Relaxed structures: AlYO3

Hydrostatic pressure was applied to AlYO3. The atoms and the lattice relaxed at each pressure.

AlYO3 (P3m1), at 2 GPa, relaxed in PBEsol (VASP):
{"group": "P3m1", "cell": {"a": 3.312, "c": 6.073}, "sites": [["Al", "1c", "2/3", "1/3", 0.3149], ["O", "1a", 0, 0, 0.2887], ["O", "1b", "1/3", "2/3", 0.9789], ["O", "1c", "2/3", "1/3", 0.6086], ["Y", "1a", 0, 0, 0.8089]]}

AlYO3 (P3m1), at 4 GPa, relaxed in PBEsol (VASP):
{"group": "P3m1", "cell": {"a": 3.308, "c": 5.97}, "sites": [["Al", "1c", "2/3", "1/3", 0.3098], ["O", "1a", 0, 0, 0.2891], ["O", "1b", "1/3", "2/3", 0.9837], ["O", "1c", "2/3", "1/3", 0.6092], ["Y", "1a", 0, 0, 0.8082]]}

AlYO3 (P3m1), at 6 GPa, relaxed in PBEsol (VASP):
{"group": "P3m1", "cell": {"a": 3.303, "c": 5.883}, "sites": [["Al", "1c", "2/3", "1/3", 0.3054], ["O", "1a", 0, 0, 0.2899], ["O", "1b", "1/3", "2/3", 0.9877], ["O", "1c", "2/3", "1/3", 0.6098], ["Y", "1a", 0, 0, 0.8073]]}
